Crystal record: TiFe2Rh (F-43m)

The starting structure is a calculated one from the Open Quantum Materials Database.

The geometry is from PBEsol (our DFT code, 420 eV cutoff) under symmetry constraints. Values from the machine-learned potential PET-OMat-S follow a separate relaxation.

Computing times, on virtual CPUs of a shared AMD EPYC server
Method | k-points | One run
PBEsol (our DFT code) | 11×11×11 | 28 s on 1 CPU
r2SCAN (VASP) | 11×11×11 | not given
SCAN+rVV10 (VASP) | 11×11×11 | not given
PET-OMat-S | n/a | under 1 s on 1 CPU
PBEsol+DMFT (w2dynamics) | 10×10×10 | not given
One run is the wall time to compute the 4-atom cell from scratch, at fixed geometry with those k-points, plus any analysis of its bands, orbitals and charges, which differs between methods. DMFT's k-points and times are for primitive cells, which can have fewer atoms, and one run covers its bands and all the iterations of its loop.

The Fermi velocity is from interpolated bands, which at times puts it 10 to 20% too low. The density of states is a broadened average over interpolated bands, and can be 20% or more from the value at the Fermi level itself. Bulk TiFe2Rh was computed with parallel spins. At its relaxed geometry under PBEsol, one antiparallel start ends about 100 meV per magnetic atom higher, and no other order was tried.

The crystal is cubic (F-43m). Its primitive cell in fractional coordinates:
a, b, c = 4.161, 4.161, 4.161 Å; α, β, γ = 60°, 60°, 60°
Ti 0 0 0
Fe 0.5 0.5 0.5
Fe 0.75 0.75 0.75
Rh 0.25 0.25 0.25

Formation energy (eV/atom): PBEsol gives −0.316, PET-OMat-S gives −0.316
Spin moment per atom (μB): PBEsol gives 1.19
Volume per atom (Å³): PBEsol gives 12.74, PET-OMat-S gives 13.32
Bulk modulus (GPa): PBEsol gives 213, PET-OMat-S gives 174
Density of states at E_F (states/eV per atom): PBEsol gives 0.48
Shear modulus (GPa): PBEsol gives 87, PET-OMat-S gives 65
Debye temperature from elasticity (K): PBEsol gives 456, PET-OMat-S gives 397
Highest phonon at Γ (cm⁻¹): PBEsol gives 256, PET-OMat-S gives 242
Mean Fermi velocity (10⁵ m/s): PBEsol gives 2.7

It has no band gap in PBEsol, and the states at the Fermi level are mainly Fe d and Ti d. The hybrid HSE06 in our DFT code has no result, as its electronic state failed the program's own checks. The hybrid HSE12 in our DFT code has no result, as its electronic state failed the program's own checks. Dynamical mean-field theory (PBEsol+DMFT in w2dynamics; U = 6.6 eV and J = 0.82 eV on Fe d; U = 4.5 eV and J = 0.67 eV on Rh d; U = 3.7 eV and J = 0.57 eV on Ti d) describes the paramagnet at 600 K. Such results depend on U and J. The paramagnet is a bad metal, in which d electrons of Fe scatter too strongly to form quasiparticles, so it has no mass enhancement. It has unscreened d moments of up to 2.6 μB.

At 0 K, PBEsol finds no imaginary vibration at the zone centre.